Relaxed structures: Na2SiO3

Superlattices of Na2SiO3 and Na2GeO3 were built with (001) interfaces. Each has n planes of Si and then n of Ge, and n was varied. Each stands free: its atoms and lattice relaxed, so the two kinds of layer share one in-plane lattice. The two pure crystals are given unstrained, in the same structure.

Na4SiGeO6 (Cm), 1 + 1 superlattice, relaxed in LDA (VASP):
{"group": "Cm", "cell": {"a": 6.072, "b": 10.573, "c": 4.771, "beta": 90.1}, "sites": [["Ge", "2a", 0.1617, 0, 0.9637], ["Na", "4b", 0.1625, 0.3357, 0.9993], ["Na", "4b", 0.3408, 0.1702, 0.502], ["O", "2a", 0.0922, 0, 0.5939], ["O", "2a", 0.3918, 0.5, 0.1141], ["O", "4b", 0.2085, 0.3701, 0.5246], ["O", "4b", 0.2973, 0.14, 0.0214], ["Si", "2a", 0.336, 0.5, 0.4606]]}

Na4SiGeO6 (Cm), 2 + 2 superlattice, relaxed in LDA (VASP):
{"group": "Cm", "cell": {"a": 6.078, "b": 10.565, "c": 9.551, "beta": 90.01}, "sites": [["Ge", "2a", 0.1687, 0, 0.988], ["Ge", "2a", 0.3371, 0.5, 0.7298], ["Na", "4b", 0.1572, 0.3325, 0.4982], ["Na", "4b", 0.165, 0.3337, 0.0021], ["Na", "4b", 0.3356, 0.1651, 0.7454], ["Na", "4b", 0.3426, 0.1694, 0.2545], ["O", "2a", 0.0911, 0, 0.3026], ["O", "2a", 0.1085, 0, 0.8024], ["O", "2a", 0.3955, 0.5, 0.0591], ["O", "2a", 0.405, 0.5, 0.5457], ["O", "4b", 0.2001, 0.3604, 0.7594], ["O", "4b", 0.2105, 0.3697, 0.2635], ["O", "4b", 0.2863, 0.1299, 0.5054], ["O", "4b", 0.3024, 0.1402, 0.0176], ["Si", "2a", 0.157, 0, 0.4745], ["Si", "2a", 0.3374, 0.5, 0.2325]]}
